Relaxed structures: CmPd3

The outermost plane of Cm on both faces of a (111) film of CmPd3 was replaced by Zr, Hf or Pb. The film has 12 atoms in its cell. They relaxed, at the in-plane lattice that an earlier step gave it.

A (111) film of CmPd3, about 7 Å thick, spin-polarized, not the ground state, relaxed in PBEsol:
12
Lattice="5.7823 0 0 -2.8912 5.0076 0 0 0 17.7196" pbc="T T F"
Cm 2.891 1.669 6.418
Pd 0 1.642 6.587
Pd -1.469 4.187 6.587
Pd 1.469 4.187 6.587
Pd 1.446 0.835 8.86
Pd 4.337 0.835 8.86
Cm 0 3.338 8.86
Pd 2.891 3.338 8.86
Pd 2.891 0.028 11.132
Pd 1.469 2.49 11.132
Pd 4.313 2.49 11.132
Cm 0 0 11.302

A (111) film of CmPd3, about 7 Å thick, with Zr for the outermost Cm, spin-polarized, relaxed in PBEsol:
12
Lattice="5.7823 0 0 -2.8912 5.0076 0 0 0 17.8845" pbc="T T F"
Pd 0 1.653 6.662
Pd -1.46 4.181 6.662
Pd 1.46 4.181 6.662
Zr 2.891 1.669 6.77
Pd 1.446 0.835 8.942
Pd 4.337 0.835 8.942
Cm 0 3.338 8.942
Pd 2.891 3.338 8.942
Zr 0 0 11.114
Pd 2.891 0.017 11.223
Pd 1.46 2.496 11.223
Pd 4.322 2.496 11.223

A (111) film of CmPd3, about 7 Å thick, with Hf for the outermost Cm, spin-polarized, relaxed in PBEsol:
12
Lattice="5.7823 0 0 -2.8912 5.0076 0 0 0 17.8845" pbc="T T F"
Pd 0 1.652 6.662
Pd -1.46 4.182 6.662
Pd 1.46 4.182 6.662
Hf 2.891 1.669 6.795
Pd 1.446 0.835 8.942
Pd 4.337 0.835 8.942
Cm 0 3.338 8.942
Pd 2.891 3.338 8.942
Hf 0 0 11.09
Pd 2.891 0.017 11.223
Pd 1.46 2.495 11.223
Pd 4.322 2.495 11.223

A (111) film of CmPd3, about 7 Å thick, with Pb for the outermost Cm, spin-polarized, relaxed in PBEsol:
12
Lattice="5.7823 0 0 -2.8912 5.0076 0 0 0 17.8845" pbc="T T F"
Pb 2.891 1.669 6.599
Pd 0 1.638 6.673
Pd -1.472 4.189 6.673
Pd 1.472 4.189 6.673
Pd 1.446 0.835 8.942
Pd 4.337 0.835 8.942
Cm 0 3.338 8.942
Pd 2.891 3.338 8.942
Pd 2.891 0.031 11.212
Pd 1.472 2.488 11.212
Pd 4.31 2.488 11.212
Pb 0 0 11.286
